Crystal record: Ni6SnGeSi (P-6)

Ni6SnGeSi was modelled from Pt6Ge2Si (P-6; itself made from Pt2Ge by substitution) by replacing 50% of the Ge by Sn in an ordered pattern, then replacing Pt by Ni.

PBE: plane-wave DFT (VASP), gave the structure
MACE-MPA-0: machine-learned potential, relaxed for itself

Computing times, on virtual CPUs of a shared server
Method | k-points | One run
PBE (VASP) | 6×6×9 | 2.5 min on 1 CPU
MACE-MPA-0 | n/a | under 1 s on 1 CPU
One run is the wall time to compute the 9-atom cell from scratch, at fixed geometry with those k-points, plus any analysis of its bands, orbitals and charges, which differs between methods.

The density of states is a broadened average over interpolated bands, and can be 20% or more from the value at the Fermi level itself. The properties listed below are for a state with no moment on Ni.

{"space_group": "P-6 (No. 174)", "abc_angstrom": [6.309, 6.309, 3.362], "angles": [90, 90, 120], "sites": [["Si", "1e", 0.6667, 0.3333, 0], ["Sn", "1c", 0.3333, 0.6667, 0], ["Ge", "1b", 0, 0, 0.5], ["Ni", "3k", 0.6217, 0.0489, 0.5], ["Ni", "3j", 0.2678, 0.0215, 0]]}

At 0 K, MACE-MPA-0 finds no imaginary vibration in a supercell of 18 atoms.

Property | Method and value
Formation energy (eV/atom) | PBE gives −0.317, MACE-MPA-0 gives −0.306
Volume per atom (Å³) | PBE gives 12.88, MACE-MPA-0 gives 12.77
Bulk modulus (GPa) | MACE-MPA-0 gives 144
Density of states at E_F (states/eV per atom) | PBE gives 0.29

It has no band gap in PBE, and the states at the Fermi level are mainly Ni d.